Relaxed structures: Ca5AuZn4

One point defect at a time was put into Ca5AuZn4: Ca vacancy (site 2 of 3); Zn vacancy (site 1 of 2). The perfect cell has 40 atoms. Its lattice was held, and the atoms relaxed.

Ca5AuZn4 (P4/mmm), relaxed in r2SCAN:
{"group": "P4/mmm", "cell": {"a": 3.629, "c": 18.415}, "sites": [["Au", "1d", 0.5, 0.5, 0.5], ["Ca", "1a", 0, 0, 0], ["Ca", "2g", 0, 0, 0.201], ["Ca", "2g", 0, 0, 0.4028], ["Zn", "2h", 0.5, 0.5, 0.1008], ["Zn", "2h", 0.5, 0.5, 0.3012]]}

Ca5AuZn4 (P4/mmm), relaxed in PBEsol:
{"group": "P4/mmm", "cell": {"a": 3.59, "c": 18.191}, "sites": [["Au", "1d", 0.5, 0.5, 0.5], ["Ca", "1a", 0, 0, 0], ["Ca", "2g", 0, 0, 0.201], ["Ca", "2g", 0, 0, 0.4029], ["Zn", "2h", 0.5, 0.5, 0.1007], ["Zn", "2h", 0.5, 0.5, 0.3012]]}

A neutral Ca vacancy (site 2 of 3) in Ca5AuZn4 (P4/mmm), 40-atom cell, relaxed in r2SCAN:
{"group": "I4mm", "cell": {"a": 7.257, "c": 36.831}, "sites": [["Au", "8c", 0.2431, 0.2431, 0.7491], ["Ca", "2a", 0, 0, 0.2052], ["Ca", "2a", 0, 0, 0.2985], ["Ca", "2a", 0, 0, 0.3989], ["Ca", "2a", 0, 0, 0.5028], ["Ca", "2a", 0, 0, 0.6005], ["Ca", "2a", 0, 0, 0.6987], ["Ca", "2a", 0, 0, 0.7986], ["Ca", "2a", 0, 0, 0.8998], ["Ca", "2a", 0, 0, 0.9959], ["Ca", "4b", 0, 0.5, 0.0038], ["Ca", "4b", 0, 0.5, 0.1007], ["Ca", "4b", 0, 0.5, 0.1981], ["Ca", "4b", 0, 0.5, 0.2975], ["Ca", "4b", 0, 0.5, 0.4005], ["Zn", "8c", 0.1828, 0.1828, 0.1389], ["Zn", "8c", 0.1828, 0.1828, 0.062], ["Zn", "8c", 0.2415, 0.2415, 0.4499], ["Zn", "8c", 0.2498, 0.2498, 0.8498]]}

A neutral Ca vacancy (site 2 of 3) in Ca5AuZn4 (P4/mmm), 40-atom cell, relaxed in PBEsol:
{"group": "I4mm", "cell": {"a": 7.179, "c": 36.383}, "sites": [["Au", "8c", 0.2422, 0.2422, 0.7492], ["Ca", "2a", 0, 0, 0.2054], ["Ca", "2a", 0, 0, 0.2983], ["Ca", "2a", 0, 0, 0.3989], ["Ca", "2a", 0, 0, 0.5039], ["Ca", "2a", 0, 0, 0.6007], ["Ca", "2a", 0, 0, 0.6982], ["Ca", "2a", 0, 0, 0.7986], ["Ca", "2a", 0, 0, 0.9], ["Ca", "2a", 0, 0, 0.9957], ["Ca", "4b", 0, 0.5, 0.0038], ["Ca", "4b", 0, 0.5, 0.1005], ["Ca", "4b", 0, 0.5, 0.1982], ["Ca", "4b", 0, 0.5, 0.2974], ["Ca", "4b", 0, 0.5, 0.4005], ["Zn", "8c", 0.1845, 0.1845, 0.1391], ["Zn", "8c", 0.185, 0.185, 0.0615], ["Zn", "8c", 0.2406, 0.2406, 0.4503], ["Zn", "8c", 0.2499, 0.2499, 0.3497]]}

A neutral Zn vacancy (site 1 of 2) in Ca5AuZn4 (P4/mmm), 40-atom cell, relaxed in r2SCAN:
{"group": "I4mm", "cell": {"a": 7.257, "c": 36.831}, "sites": [["Au", "2a", 0, 0, 0], ["Au", "2a", 0, 0, 0.4995], ["Au", "4b", 0, 0.5, 0.0002], ["Ca", "8c", 0.2486, 0.2486, 0.7495], ["Ca", "8c", 0.2486, 0.2486, 0.851], ["Ca", "8c", 0.2495, 0.2495, 0.6493], ["Ca", "8c", 0.2497, 0.2497, 0.9516], ["Ca", "8c", 0.2498, 0.2498, 0.0487], ["Zn", "2a", 0, 0, 0.1008], ["Zn", "2a", 0, 0, 0.1972], ["Zn", "2a", 0, 0, 0.4028], ["Zn", "2a", 0, 0, 0.5984], ["Zn", "2a", 0, 0, 0.7], ["Zn", "2a", 0, 0, 0.8006], ["Zn", "2a", 0, 0, 0.8999], ["Zn", "4b", 0, 0.5, 0.0992], ["Zn", "4b", 0, 0.5, 0.1997], ["Zn", "4b", 0, 0.5, 0.3004], ["Zn", "4b", 0, 0.5, 0.4005]]}

A neutral Zn vacancy (site 1 of 2) in Ca5AuZn4 (P4/mmm), 40-atom cell, relaxed in PBEsol:
{"group": "I4mm", "cell": {"a": 7.179, "c": 36.383}, "sites": [["Au", "2a", 0, 0, 0.0001], ["Au", "2a", 0, 0, 0.4995], ["Au", "4b", 0, 0.5, 0.0002], ["Ca", "8c", 0.2492, 0.2492, 0.7497], ["Ca", "8c", 0.2492, 0.2492, 0.8509], ["Ca", "8c", 0.2493, 0.2493, 0.6494], ["Ca", "8c", 0.2495, 0.2495, 0.9516], ["Ca", "8c", 0.2498, 0.2498, 0.0486], ["Zn", "2a", 0, 0, 0.1007], ["Zn", "2a", 0, 0, 0.1972], ["Zn", "2a", 0, 0, 0.4028], ["Zn", "2a", 0, 0, 0.5984], ["Zn", "2a", 0, 0, 0.7004], ["Zn", "2a", 0, 0, 0.8005], ["Zn", "2a", 0, 0, 0.8997], ["Zn", "4b", 0, 0.5, 0.0992], ["Zn", "4b", 0, 0.5, 0.1999], ["Zn", "4b", 0, 0.5, 0.3004], ["Zn", "4b", 0, 0.5, 0.4005]]}
